Trigonal CoRh3O8 from first principles

This crystal was modelled from CoO2 (C2/m) by replacing 75% of the Co by Rh in an ordered pattern.

How was it computed?
r2SCAN+D3(BJ): meta-GGA DFT (our DFT code), gave the structure
HSE06+D3(BJ): hybrid DFT (our DFT code), relaxed for itself

Computing times, on virtual CPUs of a shared Intel Xeon server
Method | k-points | One run
r2SCAN+D3(BJ) (our DFT code) | 7×7×7 | 4.3 min on 2 CPUs
r2SCAN (our DFT code) | 7×7×7 | 1.9 min on 2 CPUs
HISS (our DFT code) | 4×4×4 | 5.1 min on 2 CPUs
HSE06+D3(BJ) (our DFT code) | 7×7×7 | 3.2 min on 12 CPUs
HSE06+D3(BJ) (VASP) | 4×4×4 | not given
One run is the wall time to compute the 12-atom cell from scratch, at fixed geometry with those k-points, plus any analysis of its bands, orbitals and charges, which differs between methods.

r2SCAN+D3(BJ) tends to overstate a metal's moments. HSE06+D3(BJ) (our DFT code): In tests on layered crystals, this functional made a layer's own lattice about 1% too small, and put the layers about 3% too close. HSE06+D3(BJ) tends to make a metal's bands too wide and its moments too large, so a GGA is often nearer to measurement. The density of states is a broadened average over interpolated bands, and can be 20% or more from the value at the Fermi level itself. Bulk CoRh3O8 was computed with parallel spins. At its relaxed geometry under rVV10, the lower of two antiparallel starts ends within 15 meV per magnetic atom, so the true order is left open. That test may not hold for r2SCAN+D3(BJ), which finds much larger moments.

Where are the atoms?
data_CoRh3O8
_symmetry_space_group_name_H-M 'R-3m'
_symmetry_Int_Tables_number 166
_cell_length_a 5.96
_cell_length_b 5.96
_cell_length_c 12.925
_cell_angle_alpha 90
_cell_angle_beta 90
_cell_angle_gamma 120
loop_
_atom_site_label
_atom_site_fract_x
_atom_site_fract_y
_atom_site_fract_z
O1 0.1591 0.3182 0.0709
O2 0 0 0.2591
Rh1 0 0.5 0
Co1 0 0 0

What does the calculation predict?
Property | Method and value
Formation energy (eV/atom) | r2SCAN+D3(BJ) gives −0.782
Spin moment per atom (μB) | r2SCAN+D3(BJ) gives 0.17, HSE06+D3(BJ) gives 0.33
Volume per atom (Å³) | r2SCAN+D3(BJ) gives 11.05
Density of states within 0.4 eV of E_F (states/eV per atom) | r2SCAN+D3(BJ) gives 0.70, HSE06+D3(BJ) gives 0.18

It has no band gap in r2SCAN+D3(BJ), and the states at the Fermi level are mainly Rh d and O p. It has none in HSE06+D3(BJ) either. PBEsol+DMFT in the program w2dynamics has no result, as it moved more charge than its fixed density allows.

What is known of its stability?
At 0 K, r2SCAN+D3(BJ) finds it unstable, with imaginary vibration at the zone centre (down to 102i cm⁻¹).